Monoclinic Sn4Hg2Se3Te3 from first principles

Sn4Hg2Se3Te3 was built from Sn4Ge2S3Te3 (Pm; itself made from Sn2GeTe3 by substitution) by replacing Ge by Hg, then replacing S by Se.

How was it computed?
VASP relaxed the cell in HSE06, with PBE PAW potentials (Se, Sn_d, Te_GW, Hg), a 450 eV cutoff, Gaussian smearing of 0.02 eV, 25% exact exchange screened at 0.2 1/Å, and energies, forces and stresses corrected to twice the k-points along each axis by r2SCAN's change. That geometry also served for G0W0@r2SCAN (VASP).

Computing times, on virtual CPUs of a shared Intel Xeon server
Method | k-points | One run
HSE06 (VASP) | 2×3×1 | 5.9 min on 2 CPUs
r2SCAN (VASP) | 4×6×3 | 3.9 min on 4 CPUs
SCAN+rVV10 (VASP) | 4×6×3 | 8.5 min on 2 CPUs
PBE0-1/3 (VASP) | 2×3×2 | 3.5 min on 12 CPUs
G0W0@r2SCAN (VASP) | 2×3×2 | 24 min on 16 CPUs
One run is the wall time to compute the 12-atom cell from scratch, at fixed geometry with those k-points, plus any analysis of its bands, orbitals and charges, which differs between methods. Semilocal runs correct the energies, forces and stresses of HSE06 (VASP) for a coarse k-mesh, and a single run's time leaves them out.

The G0W0@r2SCAN gap is rough, as its basis and k-mesh aren't fully converged. Spin-orbit coupling is left out of the properties listed below, though the crystal holds Hg and Te. Optical values are for the mean permittivity over polarisations, from direct transitions, broadened by 0.1 eV or more, and lack excitons, local fields and phonons. They have a k-mesh of their own, which can leave them a few per cent off. For G0W0@r2SCAN they come from the transitions of r2SCAN, all moved by the difference between the direct gaps, which can jump by a few tenths of an eV where that gap changes its k-point or its bands. For HSE06 they come from its own bands, often on a coarser mesh. The onset of absorption is not the band gap. In tests on known crystals, it was typically 23% too low in PBEsol and 8% too low in r2SCAN, but 9% too high with the hybrid HSE06. The HSE06 k-mesh is coarse, which can put its gap about 0.1 eV off.

Where are the atoms?
The crystal is monoclinic (Pm). Its primitive cell in POSCAR format:
Sn4Hg2Se3Te3
1.0
7.6225 0 -0.8719
0 4.4291 0
-1.2499 0 11.2093
Se Hg Sn Te
3 2 4 3
Direct
0.7051 0.5 0.6976
0.9829 0 0.0186
0.2077 0 0.7064
0.1202 0 0.4655
0.6275 0.5 0.457
0.8709 0.5 0.1495
0.5802 0 0.8182
0.343 0 0.1544
0.0773 0.5 0.8255
0.7548 0 0.3419
0.2537 0.5 0.3531
0.4766 0.5 0.0123

What does the calculation predict?
Band gap (eV): HSE06 gives 0.82, G0W0@r2SCAN gives 0.80
Formation energy (eV/atom): HSE06 gives −0.301
Volume per atom (Å³): HSE06 gives 31.13
Onset of strong absorption (10 per μm), in eV: HSE06 gives 1.45, G0W0@r2SCAN gives 1.33

In HSE06 the gap is indirect. PBE0-1/3 typically makes a semiconductor's gap 1.1 eV too wide. The hybrid PBE0-1/3 in the program VASP disagrees on the band gap, giving 1.74 eV. PBEsol in the program VASP disagrees on the band gap, giving 0.34 eV. mBJ in the program VASP has no result, as it failed a test of convergence.

What is known of its stability?
At 0 K, the machine-learned potential PET-MAD-S 1.6 finds no imaginary vibration in a supercell of 24 atoms.